Relaxed structures: MgRuSn4

In MgRuSn4, one Mg atom in 4 was replaced by Zn, Ag or Cd. All runs used one cell of 24 atoms, in which the atoms and the lattice relaxed.

Zn substituting for Mg in MgRuSn4 (I4/mcm), 1 in 4, relaxed in PBE:
{"group": "P4/m", "cell": {"a": 6.847, "c": 11.306}, "sites": [["Mg", "1a", 0, 0, 0], ["Mg", "1c", 0.5, 0.5, 0], ["Mg", "1d", 0.5, 0.5, 0.5], ["Ru", "2g", 0, 0, 0.2575], ["Ru", "2h", 0.5, 0.5, 0.2494], ["Sn", "8l", 0.1547, 0.3441, 0.3622], ["Sn", "8l", 0.1548, 0.6555, 0.1413], ["Zn", "1b", 0, 0, 0.5]]}

Ag substituting for Mg in MgRuSn4 (I4/mcm), 1 in 4, relaxed in PBE:
{"group": "P4/m", "cell": {"a": 6.828, "c": 11.4}, "sites": [["Ag", "1b", 0, 0, 0.5], ["Mg", "1a", 0, 0, 0], ["Mg", "1c", 0.5, 0.5, 0], ["Mg", "1d", 0.5, 0.5, 0.5], ["Ru", "2g", 0, 0, 0.2439], ["Ru", "2h", 0.5, 0.5, 0.249], ["Sn", "8l", 0.1536, 0.3412, 0.3604], ["Sn", "8l", 0.1556, 0.6542, 0.1403]]}

Cd substituting for Mg in MgRuSn4 (I4/mcm), 1 in 4, relaxed in PBE:
{"group": "P4/m", "cell": {"a": 6.867, "c": 11.411}, "sites": [["Cd", "1b", 0, 0, 0.5], ["Mg", "1a", 0, 0, 0], ["Mg", "1c", 0.5, 0.5, 0], ["Mg", "1d", 0.5, 0.5, 0.5], ["Ru", "2g", 0, 0, 0.2491], ["Ru", "2h", 0.5, 0.5, 0.2475], ["Sn", "8l", 0.1547, 0.6555, 0.1399], ["Sn", "8l", 0.1565, 0.3475, 0.3585]]}
